Relaxed structures: HfTiO4

Films of HfTiO4 with (100) faces were cut to different thicknesses. Each has the bulk's composition, and bare surfaces. The in-plane lattice was held at the bulk's, and all atoms relaxed.

HfTiO4 (I-4m2), relaxed in LDA (GPAW):
{"group": "I-4m2", "cell": {"a": 3.854, "c": 9.965}, "sites": [["Hf", "2c", 0, 0.5, 0.25], ["O", "4e", 0, 0, 0.1959], ["O", "4f", 0, 0.5, 0.0366], ["Ti", "2a", 0, 0, 0]]}

The (100) surface of HfTiO4 (I-4m2), 3.9 Å film, relaxed in LDA (GPAW):
12
Lattice="3.8542 0 0 0 9.9643 0 0 0 14.9251" pbc="T T F"
O 0 0.717 5.888
O 1.927 3.164 6.308
Hf 0 2.587 6.591
O 1.927 6.54 6.688
O 0 4.486 7.411
Ti 1.927 4.926 7.447
O 1.927 9.468 7.514
Ti 0 9.908 7.478
O 0 1.558 8.237
Hf 1.927 7.569 8.334
O 0 8.146 8.617
O 1.927 5.7 9.037

The (100) surface of HfTiO4 (I-4m2), 5.8 Å film, relaxed in LDA (GPAW):
18
Lattice="3.8542 0 0 0 9.9643 0 0 0 16.8501" pbc="T T F"
O 1.927 2.957 6.047
O 0 4.677 6.278
O 1.927 6.728 6.47
Hf 0 2.544 6.564
Ti 1.927 4.998 6.582
O 0 0.615 6.852
O 0 2.919 8.425
O 1.927 5.094 8.425
Hf 1.927 7.306 8.425
O 0 7.777 8.425
O 1.927 9.347 8.425
Ti 0 9.709 8.425
O 0 0.615 9.998
Hf 0 2.544 10.286
Ti 1.927 4.998 10.268
O 1.927 6.728 10.38
O 0 4.677 10.572
O 1.927 2.957 10.803

The (100) surface of HfTiO4 (I-4m2), 7.7 Å film, relaxed in LDA (GPAW):
24
Lattice="3.8542 0 0 0 9.9643 0 0 0 18.7752" pbc="T T F"
O 1.927 2.986 6.112
O 0 0.519 6.457
Hf 0 2.498 6.549
O 1.927 6.681 6.462
O 0 4.577 6.695
Ti 1.927 4.976 6.848
Ti 0 0.015 8.171
Hf 1.927 7.486 8.31
O 0 8.022 8.262
O 1.927 9.604 8.287
O 0 2.093 8.436
O 1.927 5.347 8.593
O 0 0.365 10.182
O 1.927 7.075 10.339
Hf 0 2.504 10.465
O 1.927 3.04 10.513
O 0 4.622 10.488
Ti 1.927 4.997 10.605
Ti 0 9.958 11.928
O 1.927 9.559 12.08
Hf 1.927 7.48 12.226
O 0 1.698 12.314
O 1.927 5.501 12.318
O 0 7.968 12.663
